Relaxed structures: LaVO4

The amount of In in LaVO4 was varied, by putting it in place of one V atom in cells of 48 and 24 atoms. In each cell the atoms and the lattice relaxed.

In substituting for V in LaVO4 (P21/c), 12.5% In, spin-polarized, relaxed in HSE06:
48
Lattice="-4.9431 -0.0233 6.7901 6.906 7.3339 0.0743 -6.7884 7.2283 -0.0428" pbc="T T T"
O -1.901 2.849 0.036
O 2.199 4.439 0.124
O 2.581 11.445 0.384
O 0.421 13.63 0.543
O -4.603 8.818 0.748
O 2.194 9.067 0.844
O 0.162 6.091 0.864
V 1.194 4.829 1.412
La -2.086 4.776 1.538
La -2.334 11.979 1.461
O -2.331 7.285 1.636
O 4.397 7.372 1.688
La -6.934 8.265 1.657
In 1.069 12.169 1.75
O 0.103 3.604 1.817
O -0.348 10.776 1.761
V -3.601 8.358 2.022
La -0.099 8.483 1.98
V 3.268 8.576 2.091
O 2.297 5.244 2.615
O -2.755 2.532 2.693
O -2.843 9.691 2.746
O -4.213 5.336 2.864
O -4.736 7.682 3.098
O 2.143 8.054 3.22
O -7.101 6.169 3.266
O -0.149 6.624 3.636
O -7.001 9.166 4.133
O -1.956 4.696 4.177
O -0.312 9.426 4.361
O -2.3 12.045 4.392
V -8.141 5.994 4.618
V -1.229 6.091 4.802
O -9.206 7.284 4.865
O -4.925 3.747 4.955
La 2.111 6.226 5
La -4.749 6.207 5.11
O -2.482 7.234 5.139
O -4.894 10.915 5.072
La -2.564 2.51 5.252
La -2.632 9.753 5.307
V -6.01 2.503 5.416
V -6.048 9.703 5.407
O -4.955 1.246 5.846
O -7.095 5.717 5.922
O -0.184 5.75 6.08
O -5.061 8.45 6.053
O -7.232 10.151 6.527

In substituting for V in LaVO4 (P21/c), 12.5% In, spin-polarized, relaxed in PBEsol:
48
Lattice="-4.9058 -0.0831 6.7707 6.8556 7.3074 0.0105 -6.6742 7.1418 -0.0606" pbc="T T T"
O 2.123 4.473 0.032
O 2.556 11.667 0.224
O 0.703 13.499 0.44
O -4.58 8.803 0.746
O 2.127 8.975 0.843
O 0.126 6.051 0.874
La -2.174 4.794 1.418
V 1.129 4.752 1.382
O -2.271 7.252 1.524
La -2.264 11.855 1.453
O 4.372 7.283 1.576
O -0.006 3.516 1.7
La -6.859 8.167 1.676
O -0.312 10.658 1.688
In -5.694 4.691 1.758
La -0.07 8.372 1.915
V -3.553 8.287 1.993
V 3.259 8.5 2.046
O -2.648 2.49 2.631
O 2.256 5.122 2.596
O -2.798 9.609 2.738
O -4.109 5.392 2.856
O -7.092 6.064 3.066
O -4.687 7.556 3.1
O 2.189 8.002 3.256
O -0.05 6.507 3.59
O -6.895 9.037 4.057
O -1.995 4.662 4.2
O -0.305 9.285 4.195
O -2.223 11.92 4.215
V -7.985 5.887 4.53
V -1.123 6.011 4.792
O -9.054 7.18 4.847
O -4.84 3.576 4.9
La 2.182 6.106 4.927
O -4.766 10.758 5.034
La -4.449 6.017 5.123
La -2.548 2.449 5.201
O -2.318 7.214 5.163
La -2.513 9.728 5.347
V -6.014 2.395 5.368
V -5.933 9.538 5.368
O -6.844 5.601 5.762
O -5.066 1.1 5.947
O -4.959 8.27 6
O -0.059 5.62 6.061
O -7.15 9.976 6.485
O -7.058 2.815 6.643

In substituting for V in LaVO4 (P21/c), 12.5% In, spin-polarized, relaxed in r2SCAN:
48
Lattice="-4.9507 -0.034 6.7934 6.9139 7.3413 0.0609 -6.7832 7.2233 -0.0427" pbc="T T T"
O -1.916 2.828 0.037
O 2.183 4.471 0.091
O 2.586 11.454 0.371
O 0.43 13.632 0.539
O -4.632 8.84 0.749
O 2.177 9.105 0.841
O 0.16 6.112 0.872
V 1.198 4.842 1.418
La -2.1 4.786 1.534
La -2.296 11.996 1.469
O -2.333 7.294 1.589
In -5.803 4.841 1.706
O 4.387 7.365 1.654
La -6.967 8.278 1.658
O 0.101 3.606 1.828
O -0.32 10.787 1.76
V -3.604 8.365 2.011
La -0.12 8.492 1.963
V 3.268 8.587 2.082
O 2.325 5.256 2.618
O -2.721 2.521 2.691
O -2.819 9.699 2.727
O -4.183 5.412 2.854
O -4.735 7.692 3.126
O -7.109 6.156 3.24
O 2.146 8.07 3.23
O -0.144 6.589 3.602
O -7.025 9.135 4.127
O -1.996 4.687 4.185
O -0.333 9.391 4.338
O -2.293 12.03 4.365
V -8.126 5.973 4.619
V -1.218 6.077 4.797
O -4.933 3.716 4.917
O -9.205 7.267 4.885
La 2.134 6.205 4.997
O -4.897 10.9 5.048
La -4.689 6.164 5.124
O -2.456 7.245 5.154
La -2.586 2.493 5.253
La -2.636 9.753 5.305
V -6.027 2.473 5.405
V -6.053 9.677 5.404
O -4.961 1.218 5.853
O -7.062 5.677 5.92
O -0.155 5.723 6.071
O -5.048 8.428 6.051
O -7.234 10.122 6.546

In substituting for V in LaVO4 (P21/c), 12.5% In, spin-polarized, relaxed in r2SCAN+D3(BJ)-ATM:
48
Lattice="-4.9444 -0.0333 6.7763 6.901 7.3247 0.0583 -6.763 7.1998 -0.0337" pbc="T T T"
O -1.907 2.81 0.046
O 2.176 4.471 0.083
O 2.589 11.429 0.364
O 0.445 13.596 0.546
O -4.628 8.822 0.752
O 2.167 9.082 0.838
O 0.158 6.1 0.875
V 1.2 4.834 1.418
La -2.088 4.772 1.535
La -2.278 11.966 1.478
O -2.334 7.269 1.582
O 4.376 7.345 1.65
In -5.777 4.823 1.714
La -6.955 8.257 1.663
O 0.108 3.596 1.832
O -0.307 10.758 1.763
V -3.598 8.345 2.009
La -0.127 8.468 1.958
V 3.257 8.568 2.076
O 2.329 5.25 2.613
O -2.719 2.52 2.683
O -2.802 9.677 2.718
O -4.159 5.398 2.857
O -4.724 7.684 3.132
O -7.084 6.136 3.24
O 2.139 8.057 3.228
O -0.139 6.564 3.589
O -7.021 9.1 4.124
O -1.985 4.667 4.178
O -0.343 9.359 4.329
O -2.281 11.994 4.351
V -8.103 5.952 4.615
V -1.21 6.058 4.788
O -4.93 3.705 4.893
O -9.183 7.242 4.885
La 2.134 6.189 4.984
O -4.891 10.87 5.028
La -4.676 6.147 5.121
O -2.448 7.226 5.143
La -2.592 2.485 5.239
La -2.639 9.722 5.29
V -6.021 2.461 5.39
V -6.045 9.649 5.394
O -4.951 1.213 5.838
O -7.041 5.654 5.915
O -5.035 8.405 6.041
O -0.146 5.711 6.06
O -7.219 10.092 6.542

In substituting for V in LaVO4 (P21/c), 25% In, spin-polarized, relaxed in HSE06:
24
Lattice="-6.9698 0.1169 -0.2104 -2.0907 0.329 -7.0771 0.128 -7.2588 0.3202" pbc="T T T"
O -6.474 -2.247 -6.747
O -2.003 -0.638 -6.431
La -4.108 -1.925 -5.963
O -6.842 -5.136 -5.81
O -4.523 -6.745 -5.488
O -2.373 -3.398 -5.291
In -7.989 -1.743 -5.282
La -2.283 -5.702 -5.025
V -5.811 -5.961 -4.712
O -6.179 -2.068 -4.231
O -6.958 0.129 -4.25
O -2.768 -0.891 -3.879
O -5.072 -4.962 -3.602
O -1.768 -5.151 -2.714
V -3.284 -1.029 -2.261
O -4.335 -2.337 -2.117
La -6.513 -0.919 -1.869
O -6.929 -3.301 -1.635
O -4.185 -6.988 -1.532
V -1.018 -4.723 -1.29
O -1.96 -1.268 -1.248
La -4.627 -4.593 -1.143
O -6.894 -5.801 -0.868
O -2.293 -4.359 -0.221

In substituting for V in LaVO4 (P21/c), 25% In, spin-polarized, relaxed in PBEsol:
24
Lattice="-6.9118 0.0844 -0.2252 -2.0897 0.3297 -6.982 0.0938 -7.2384 0.3278" pbc="T T T"
O -6.453 -2.209 -6.766
O -2.044 -0.618 -6.327
La -4.168 -1.933 -5.868
O -6.876 -5.073 -5.686
O -4.591 -6.745 -5.526
In -7.932 -1.814 -5.272
O -2.421 -3.397 -5.209
La -2.393 -5.691 -4.933
V -5.795 -5.931 -4.654
O -6.142 -1.957 -4.207
O -6.89 0.142 -4.122
O -2.761 -0.83 -3.852
O -4.894 -4.968 -3.598
O -1.792 -5.191 -2.663
O -4.317 -2.384 -2.175
V -3.249 -1.047 -2.231
La -6.438 -0.981 -1.837
O -6.853 -3.359 -1.636
O -4.181 -6.996 -1.435
V -1.027 -4.741 -1.238
O -1.913 -1.348 -1.236
La -4.611 -4.589 -1.101
O -6.844 -5.85 -0.829
O -2.308 -4.384 -0.152

In substituting for V in LaVO4 (P21/c), 25% In, spin-polarized, relaxed in r2SCAN:
24
Lattice="-6.9624 0.1015 -0.2417 -2.1205 0.3257 -7.0451 0.113 -7.2739 0.3196" pbc="T T T"
O -6.504 -2.235 -6.794
O -2.046 -0.623 -6.395
La -4.158 -1.947 -5.919
O -6.909 -5.119 -5.789
O -4.607 -6.781 -5.575
In -7.995 -1.746 -5.301
O -2.396 -3.388 -5.243
La -2.392 -5.694 -4.991
V -5.845 -5.975 -4.738
O -6.194 -2.064 -4.244
O -6.965 0.121 -4.236
O -2.779 -0.833 -3.878
O -4.99 -4.997 -3.655
O -1.867 -5.168 -2.669
V -3.275 -1.044 -2.255
O -4.334 -2.375 -2.184
La -6.5 -0.956 -1.88
O -6.924 -3.346 -1.663
O -4.191 -7.025 -1.475
V -1.038 -4.752 -1.265
O -1.942 -1.335 -1.253
La -4.608 -4.616 -1.164
O -6.896 -5.851 -0.902
O -2.285 -4.41 -0.138

In substituting for V in LaVO4 (P21/c), 25% In, spin-polarized, relaxed in r2SCAN+D3(BJ)-ATM:
24
Lattice="-6.9388 0.0955 -0.2507 -2.1234 0.3181 -7.0154 0.1073 -7.2587 0.313" pbc="T T T"
O -6.492 -2.241 -6.795
O -2.051 -0.621 -6.367
La -4.155 -1.955 -5.884
O -6.909 -5.103 -5.779
O -4.619 -6.78 -5.589
In -7.969 -1.745 -5.29
O -2.392 -3.378 -5.207
La -2.416 -5.681 -4.972
V -5.839 -5.964 -4.742
O -6.179 -2.063 -4.231
O -6.949 0.124 -4.221
O -2.772 -0.813 -3.864
O -4.954 -4.993 -3.674
O -1.92 -5.153 -2.642
O -4.32 -2.383 -2.205
V -3.262 -1.05 -2.245
La -6.477 -0.966 -1.883
O -6.904 -3.355 -1.679
O -4.182 -7.024 -1.454
V -1.045 -4.749 -1.259
La -4.58 -4.617 -1.183
O -1.931 -1.359 -1.248
O -6.876 -5.854 -0.923
O -2.268 -4.418 -0.104
